Computed properties of Lu2PdAl6 (P-3m1)

Lu2PdAl6 was derived from Y2PdAl6 (P-3m1) by replacing Y by Lu.

How was it computed?
Structure relaxed by r2SCAN in our DFT code. Relaxed separately: PBEsol (our DFT code) and the machine-learned potential PET-MAD-S 1.6.

Computing times, on virtual CPUs of a shared AMD EPYC server
Method | k-points | One run
r2SCAN (our DFT code) | 7×7×6 | 58 s on 1 CPU
PBEsol (our DFT code) | 7×7×6 | 18 s on 1 CPU
rSCAN (VASP) | 7×7×6 | not given
OFR2 (VASP) | 7×7×6 | not given
HSE06 (our DFT code) | 7×7×6 | 44 s on 6 CPUs
HISS (our DFT code) | 7×7×6 | 43 s on 6 CPUs
PET-MAD-S 1.6 | n/a | under 1 s on 1 CPU
One run is the wall time to compute the 9-atom cell from scratch, at fixed geometry with those k-points, plus any analysis of its bands, orbitals and charges, which differs between methods.

The resistivity is only the part that phonons cause in a perfect, ordered crystal, by the Boltzmann equation with harmonic phonons and no thermal expansion. In tests, half of 74 compounds measured 1.1 to 2 times r2SCAN's value, or 1.2 to 2.1 times PBEsol's, in part from their defects. A quarter measured more, carbides often several times as much, and a few about a third less than was computed. The mean over directions is the inverse of the mean conductivity, and is near a polycrystal's value.

Where are the atoms?
The crystal is trigonal (P-3m1). Its primitive cell in fractional coordinates:
a, b, c = 5.691, 5.691, 5.846 Å; α, β, γ = 90°, 90°, 120°
Al 0.1731 0.8269 0.679
Al 0.8269 0.1731 0.321
Al 0.1731 0.3462 0.679
Al 0.8269 0.6538 0.321
Al 0.6538 0.8269 0.679
Al 0.3462 0.1731 0.321
Lu 0.3333 0.6667 0.1312
Lu 0.6667 0.3333 0.8688
Pd 0 0 0

What does the calculation predict?
Property | r2SCAN | PBEsol | PET-MAD-S 1.6
Formation energy (eV/atom) | −0.547 | −0.513 | −0.562
Volume per atom (Å³) | 18.22 | 18.04 | 18.08
Resistivity from phonons at 300 K (mean over directions), in μΩ cm | 28.9 | 31.9 | n/a
Bulk modulus (GPa) | n/a | 93 | 90

It has no band gap in r2SCAN, and the states at the Fermi level are mainly Al p and Lu d. It has none in HSE06 or HISS either.

What is known of its stability?
At 0 K, r2SCAN finds no imaginary vibration in a supercell of 72 atoms.